Relaxed structures from a DFT study of W on Ti's site in Pb2ZrTiO6 (R3m)

They can include metastable forms and reference structures, such as a clean host or a free molecule. Learned potentials proposed many of the starting structures, and made any amorphous part.

A periodic cell (36 O, 12 Pb, 6 Ti and 6 Zr atoms), relaxed in HSE06:
60
Lattice="5.7339 -6.621 -4.7477 -2.867 8.2762 -4.7477 5.7339 6.621 4.7477" pbc="T T T"
O 4.267 2.373 -7.628
Ti 2.866 1.672 -6.233
O 5.774 -1.673 -5.326
O 4.297 0.796 -5.326
O 2.918 3.289 -5.316
O 1.425 5.764 -5.325
O 4.304 5.809 -5.331
O 7.153 5.757 -5.321
Pb 0.003 3.314 -4.749
Pb 5.734 3.335 -4.749
Zr 5.725 0.011 -3.868
Zr 2.871 4.968 -3.869
Zr 8.61 4.974 -3.873
O 4.262 -0.947 -2.876
O 7.254 -0.88 -2.887
O 5.731 1.748 -2.88
O 1.401 4.036 -2.876
O 7.141 4.03 -2.881
O 4.423 4.115 -2.883
O 2.862 6.714 -2.889
O 8.599 6.707 -2.885
O 4.26 9.014 -2.89
O 1.545 9.074 -2.882
O 7.282 9.062 -2.883
Pb 5.754 -3.224 -2.417
Pb 2.773 1.678 -2.43
Pb 8.55 1.719 -2.423
Pb -0.034 6.667 -2.421
Pb 5.727 6.659 -2.416
Ti 2.874 -1.652 -1.486
Ti 8.623 -1.645 -1.487
Ti -0.009 3.324 -1.492
Ti 5.718 3.31 -1.487
Ti 2.869 8.27 -1.486
O 2.895 -0.017 -0.577
O 8.627 -0.019 -0.577
O 1.418 2.448 -0.577
O 4.31 2.507 -0.569
O 7.159 2.451 -0.58
O 10.039 2.499 -0.583
O 5.785 4.952 -0.58
O 4.298 7.419 -0.581
O 1.448 7.458 -0.575
O 7.178 7.467 -0.581
O 2.922 9.915 -0.589
O 4.308 12.43 -0.582
Pb 0.021 0.031 -0.003
Pb 5.764 0.006 -0.004
Pb 2.847 4.97 0.001
Pb 8.579 4.984 -0.008
Zr 2.883 1.656 0.876
Zr 8.619 1.657 0.877
Zr 5.727 6.607 0.878
O 2.842 3.398 1.862
O 8.558 3.403 1.858
O 4.24 5.697 1.873
O 7.282 5.78 1.864
O 5.75 8.359 1.852
O 4.413 10.716 1.859
Pb 5.75 3.297 2.333

A periodic cell (36 O, 12 Pb, 6 Ti and 6 Zr atoms), relaxed in DD-RSH-CAM:
60
Lattice="5.7339 -6.621 -4.7477 -2.867 8.2762 -4.7477 5.7339 6.621 4.7477" pbc="T T T"
O 4.215 2.408 -7.638
Ti 2.873 1.65 -6.238
O 5.732 -1.687 -5.337
O 4.283 0.812 -5.334
O 2.858 3.282 -5.342
O 1.407 5.768 -5.333
O 4.295 5.776 -5.336
O 7.152 5.772 -5.334
Pb 5.733 -6.577 -4.736
Pb 2.862 -1.644 -4.732
Pb 0.009 3.339 -4.731
Pb 5.748 3.332 -4.726
Pb 2.866 8.29 -4.735
Zr 5.73 -0.002 -3.864
Zr 2.87 4.962 -3.869
Zr 8.609 4.981 -3.862
O 4.211 -0.906 -2.887
O 7.241 -0.903 -2.891
O 5.723 1.732 -2.897
O 7.098 4.05 -2.889
O 1.351 4.057 -2.888
O 4.373 4.062 -2.886
O 2.844 6.696 -2.899
O 8.584 6.711 -2.886
O 1.499 9.018 -2.884
O 4.219 9.012 -2.885
O 7.233 9.03 -2.89
Pb 5.756 -3.285 -2.391
Pb 2.878 1.698 -2.389
Pb 8.604 1.736 -2.404
Pb 0.042 6.676 -2.396
Pb 5.741 6.688 -2.399
Ti 2.876 -1.651 -1.49
Ti 8.595 -1.643 -1.486
Ti 0.002 3.314 -1.488
Ti 5.728 3.317 -1.49
Ti 2.869 8.295 -1.488
O 2.859 -0.032 -0.59
O 8.588 -0.03 -0.581
O 1.411 2.454 -0.586
O 4.303 2.462 -0.585
O 7.151 2.464 -0.587
O 10.031 2.468 -0.587
O 5.733 4.933 -0.59
O 1.434 7.422 -0.591
O 4.277 7.415 -0.589
O 7.163 7.436 -0.587
O 2.854 9.897 -0.579
O 4.296 12.398 -0.59
Pb 2.864 5.011 0.015
Zr 2.871 1.664 0.882
Zr 8.596 1.656 0.881
Zr 5.73 6.626 0.88
O 2.848 3.388 1.862
O 8.582 3.395 1.853
O 4.226 5.697 1.862
O 7.232 5.711 1.86
O 5.723 8.356 1.853
O 4.368 10.679 1.861
Pb 5.736 3.403 2.346

A periodic cell (36 O, 12 Pb, 5 Ti, 1 W and 6 Zr atoms, charge -4), relaxed in HSE06:
60
Lattice="5.7339 -6.621 -4.7477 -2.867 8.2762 -4.7477 5.7339 6.621 4.7477" pbc="T T T"
O 4.238 2.441 -7.653
W 2.878 1.652 -6.348
O 5.692 -1.628 -5.316
O 2.809 3.334 -5.333
O 7.187 5.639 -5.315
O 1.377 5.751 -5.33
O 4.219 5.754 -5.321
O 4.231 0.763 -5.249
Pb -0.001 3.367 -4.751
Pb 5.837 3.439 -4.771
Pb 2.842 -1.612 -4.736
Zr 5.702 0.032 -3.907
Zr 2.883 4.975 -3.937
Zr 8.615 5.031 -3.909
O 4.221 -0.94 -2.858
O 7.191 -0.9 -2.911
O 5.695 1.739 -2.88
O 7.157 4.013 -2.927
O 1.358 4.086 -2.925
O 4.358 4.105 -2.91
O 2.766 6.675 -2.868
O 4.29 8.944 -2.902
O 1.493 9.042 -2.911
O 7.258 9.006 -2.891
O 8.567 6.671 -2.802
Pb 5.842 -3.148 -2.432
Pb 2.91 1.743 -2.387
Pb 8.589 1.761 -2.364
Pb 5.678 6.64 -2.358
Pb 0.186 6.652 -2.405
Ti 5.742 3.336 -1.56
Ti -0.008 3.376 -1.572
Ti 2.878 -1.649 -1.502
Ti 8.609 -1.599 -1.545
Ti 2.875 8.322 -1.547
O 2.856 -0.054 -0.583
O 8.613 0.013 -0.567
O 1.412 2.3 -0.576
O 4.247 2.37 -0.576
O 5.791 4.957 -0.561
O 2.897 9.953 -0.579
O 4.316 12.378 -0.605
O 10.04 2.347 -0.542
O 7.198 2.357 -0.532
O 4.294 7.263 -0.546
O 1.373 7.368 -0.542
O 7.122 7.398 -0.513
Pb 0.024 0.334 -0.208
Pb 5.791 0.146 -0.022
Pb 2.903 5.149 -0.01
Zr 2.879 1.695 0.848
Zr 5.76 6.64 0.849
Zr 8.611 1.665 0.862
O 4.292 5.66 1.847
O 4.36 10.683 1.801
O 2.814 3.392 1.868
O 8.585 3.391 1.863
O 7.259 5.705 1.88
O 5.703 8.348 1.878
Pb 5.694 3.39 2.36

A periodic cell (36 O, 12 Pb, 5 Ti, 1 W and 6 Zr atoms, charge -2), relaxed in DD-RSH-CAM:
60
Lattice="5.7339 -6.621 -4.7477 -2.867 8.2762 -4.7477 5.7339 6.621 4.7477" pbc="T T T"
O 4.251 2.382 -7.63
W 2.845 1.657 -6.342
O 4.275 5.824 -5.379
O 5.828 -1.641 -5.295
O 4.326 0.718 -5.252
O 2.976 3.329 -5.322
O 1.41 5.749 -5.342
O 7.108 5.766 -5.331
Pb 2.83 -1.552 -4.718
Pb 5.755 3.327 -4.715
Pb 2.842 8.267 -4.731
Zr 5.714 0.033 -3.869
Zr 2.858 4.923 -3.927
Zr 8.567 5.024 -3.898
O 4.286 -0.984 -2.854
O 7.267 -0.87 -2.887
O 5.718 1.779 -2.876
O 1.45 4.013 -2.898
O 7.138 4.034 -2.884
O 4.463 4.168 -2.892
O 2.895 6.672 -2.939
O 4.236 9.002 -2.898
O 1.536 9.133 -2.929
O 7.225 9.118 -2.896
O 8.618 6.71 -2.829
Pb 5.71 -3.138 -2.426
Pb 2.734 1.689 -2.418
Pb 8.552 1.774 -2.391
Pb 5.563 6.624 -2.394
Pb 2.85 11.542 -2.37
Pb -0.011 6.614 -2.329
Ti -0.004 3.363 -1.568
Ti 2.833 8.267 -1.561
Ti 2.844 -1.631 -1.48
Ti 8.6 -1.618 -1.501
Ti 5.694 3.313 -1.49
O 2.954 -0.025 -0.579
O 8.58 -0.032 -0.577
O 1.422 2.273 -0.57
O 9.975 2.349 -0.575
O 7.119 2.439 -0.595
O 4.276 2.532 -0.603
O 5.804 4.926 -0.563
O 1.408 7.444 -0.55
O 2.977 10.054 -0.567
O 4.305 12.468 -0.576
O 4.379 7.371 -0.544
O 7.206 7.388 -0.517
Pb -0.069 0.297 -0.149
Pb 2.812 5.035 0.029
Pb 5.569 9.957 -0.016
Zr 2.852 1.679 0.863
Zr 8.576 1.701 0.869
Zr 5.711 6.617 0.859
O 2.82 3.418 1.831
O 4.372 10.752 1.816
O 8.512 3.414 1.871
O 4.231 5.716 1.895
O 7.317 5.811 1.889
O 5.729 8.35 1.855
